Triclinic Na4H4TeS3 from first principles

This crystal was built from KHTe (P1) by replacing 75% of the Te by S in an ordered pattern, then replacing K by Na.

How was it computed?
Structure relaxed by PBEsol in our DFT code. Also run on that structure: the hybrid HSE06 (our DFT code).

Computing times, on virtual CPUs of a shared Intel Xeon server
Method | k-points | One run
PBEsol (our DFT code) | 5×4×4 | 59 s on 1 CPU
r2SCAN (our DFT code) | 5×4×4 | 52 s on 1 CPU
PBE0 (VASP) | 3×2×2 | not given
HSE06 (our DFT code) | 3×2×2 | 69 s on 1 CPU
One run is the wall time to compute the 12-atom cell from scratch, at fixed geometry with those k-points, plus any analysis of its bands, orbitals and charges, which differs between methods.

A machine-learned potential finds that this structure, once disturbed, distorts and gains at least 7 meV per atom. Spin-orbit coupling is left out of the properties listed below, though the crystal holds Te. The formation energy's elemental references include the S8 molecule.

What does the calculation predict?
Property | Method and value
Band gap (eV) | PBEsol gives 0.68, HSE06 gives 1.68
Formation energy (eV/atom) | PBEsol gives −0.492
Volume per atom (Å³) | PBEsol gives 17.65

In PBEsol the gap is indirect; the valence edge is mainly S p and Te p; the conduction edge is mainly S p and Te p. PBE0 typically makes a semiconductor's gap 0.5 eV too wide. The hybrid PBE0 in the program VASP disagrees on the band gap, giving 2.39 eV. The machine-learned potential MACE-MPA-0+D3(BJ) has no result, as it relaxes the crystal to another structure.

What is known of its stability?
At 0 K, PBEsol finds no imaginary vibration at the zone centre.

Where are the atoms?
The crystal is triclinic (P1). Its primitive cell in extended XYZ format, in Å:
12
Lattice="-2.6802 4.1903 0.4164 -2.6486 -3.5968 5.3179 4.4688 0.2399 4.9349" pbc="T T T"
H -0.797 -2.127 5.067
H 1.313 2.038 4.693
H 1.821 1.755 5.209
H -2.986 1.503 5.707
Na 1.721 4.276 5.428
Na -0.412 0.49 5.172
Na -0.014 -2.241 7.741
Na -2.949 1.579 3.074
S -2.816 -0.927 4.441
S -0.917 3.268 4.44
S 2.034 -1.012 6.155
Te -2.786 -1.021 6.96